Relaxed structures: Zr2NbAu

Films of Zr2NbAu with (110) faces were cut to different thicknesses. Each has the bulk's composition, and bare surfaces. The in-plane lattice was held at the bulk's, and all atoms relaxed.

Zr2NbAu (P4/mmm), relaxed in PBEsol:
{"group": "P4/mmm", "cell": {"a": 3.423, "c": 6.6}, "sites": [["Au", "1d", 0.5, 0.5, 0.5], ["Nb", "1c", 0.5, 0.5, 0], ["Zr", "2g", 0, 0, 0.2442]]}

Zr2NbAu (P4/mmm), relaxed in r2SCAN+SOC:
{"group": "P4/mmm", "cell": {"a": 3.454, "c": 6.671}, "sites": [["Au", "1d", 0.5, 0.5, 0.5], ["Nb", "1c", 0.5, 0.5, 0], ["Zr", "2g", 0, 0, 0.2454]]}

The (110) surface of Zr2NbAu (P4/mmm), 4.8 Å film, relaxed in r2SCAN:
8
Lattice="6.7268 0 0 0 4.8739 0 0 0 15.4202" pbc="T T F"
Zr 1.636 2.437 6.438
Zr 5.091 2.437 6.438
Au 3.363 0 6.709
Nb 0 0 6.794
Nb 0 2.437 8.626
Au 3.363 2.437 8.711
Zr 1.636 0 8.982
Zr 5.091 0 8.982

The (110) surface of Zr2NbAu (P4/mmm), 4.8 Å film, relaxed in PBEsol:
8
Lattice="6.6 0 0 0 4.8404 0 0 0 15.4202" pbc="T T F"
Zr 1.609 2.42 6.442
Zr 4.991 2.42 6.442
Au 3.3 0 6.706
Nb 0 0 6.792
Nb 0 2.42 8.628
Au 3.3 2.42 8.714
Zr 1.609 0 8.978
Zr 4.991 0 8.978

The (110) surface of Zr2NbAu (P4/mmm), 4.8 Å film, relaxed in r2SCAN+SOC:
8
Lattice="6.6711 0 0 0 4.8853 0 0 0 15.4202" pbc="T T F"
Zr 1.637 2.443 6.435
Zr 5.034 2.443 6.435
Au 3.336 0 6.703
Nb 0 0 6.8
Nb 0 2.443 8.62
Au 3.336 2.443 8.718
Zr 1.637 0 8.986
Zr 5.034 0 8.986

The (110) surface of Zr2NbAu (P4/mmm), 7.3 Å film, relaxed in r2SCAN:
12
Lattice="6.7268 0 0 0 4.8739 0 0 0 17.8403" pbc="T T F"
Zr 1.61 2.437 6.51
Zr 5.117 2.437 6.51
Nb 0 0 6.628
Au 3.363 0 6.566
Zr 1.651 0 8.92
Zr 5.076 0 8.92
Nb 0 2.437 8.92
Au 3.363 2.437 8.92
Nb 0 0 11.212
Au 3.363 0 11.274
Zr 1.61 2.437 11.331
Zr 5.117 2.437 11.331

The (110) surface of Zr2NbAu (P4/mmm), 7.3 Å film, relaxed in PBEsol:
12
Lattice="6.6 0 0 0 4.8404 0 0 0 17.8403" pbc="T T F"
Zr 1.586 2.42 6.522
Zr 5.014 2.42 6.522
Nb 0 0 6.648
Au 3.3 0 6.571
Zr 1.625 0 8.92
Zr 4.975 0 8.92
Nb 0 2.42 8.92
Au 3.3 2.42 8.92
Nb 0 0 11.192
Au 3.3 0 11.269
Zr 1.586 2.42 11.318
Zr 5.014 2.42 11.318

The (110) surface of Zr2NbAu (P4/mmm), 7.3 Å film, relaxed in r2SCAN+SOC:
12
Lattice="6.6711 0 0 0 4.8853 0 0 0 17.8403" pbc="T T F"
Zr 1.609 2.443 6.505
Zr 5.062 2.443 6.505
Nb 0 0 6.626
Au 3.336 0 6.556
Zr 1.648 0 8.92
Zr 5.023 0 8.92
Nb 0 2.443 8.92
Au 3.336 2.443 8.92
Nb 0 0 11.215
Au 3.336 0 11.284
Zr 1.609 2.443 11.335
Zr 5.062 2.443 11.335

The (110) surface of Zr2NbAu (P4/mmm), 9.7 Å film, relaxed in r2SCAN:
16
Lattice="6.7268 0 0 0 4.8739 0 0 0 20.2605" pbc="T T F"
Zr 1.6 2.437 6.486
Zr 5.127 2.437 6.486
Au 3.363 0 6.602
Nb 0 0 6.682
Nb 0 2.437 8.842
Au 3.363 2.437 8.808
Zr 1.661 0 8.959
Zr 5.066 0 8.959
Zr 1.661 2.437 11.302
Zr 5.066 2.437 11.302
Nb 0 0 11.418
Au 3.363 0 11.452
Nb 0 2.437 13.579
Au 3.363 2.437 13.659
Zr 1.6 0 13.774
Zr 5.127 0 13.774

The (110) surface of Zr2NbAu (P4/mmm), 9.7 Å film, relaxed in PBEsol:
16
Lattice="6.6 0 0 0 4.8404 0 0 0 20.2605" pbc="T T F"
Zr 1.578 2.42 6.503
Zr 5.023 2.42 6.503
Au 3.3 0 6.618
Nb 0 0 6.704
Au 3.3 2.42 8.817
Nb 0 2.42 8.853
Zr 1.629 0 8.967
Zr 4.971 0 8.967
Zr 1.629 2.42 11.293
Zr 4.971 2.42 11.293
Nb 0 0 11.408
Au 3.3 0 11.443
Nb 0 2.42 13.556
Au 3.3 2.42 13.643
Zr 1.578 0 13.758
Zr 5.023 0 13.758

The (110) surface of Zr2NbAu (P4/mmm), 9.7 Å film, relaxed in r2SCAN+SOC:
16
Lattice="6.6711 0 0 0 4.8853 0 0 0 20.2605" pbc="T T F"
Zr 1.601 2.443 6.477
Zr 5.071 2.443 6.477
Au 3.336 0 6.594
Nb 0 0 6.678
Nb 0 2.443 8.838
Au 3.336 2.443 8.8
Zr 1.656 0 8.957
Zr 5.015 0 8.957
Zr 1.656 2.443 11.303
Zr 5.015 2.443 11.303
Nb 0 0 11.423
Au 3.336 0 11.461
Nb 0 2.443 13.583
Au 3.336 2.443 13.667
Zr 1.601 0 13.784
Zr 5.071 0 13.784
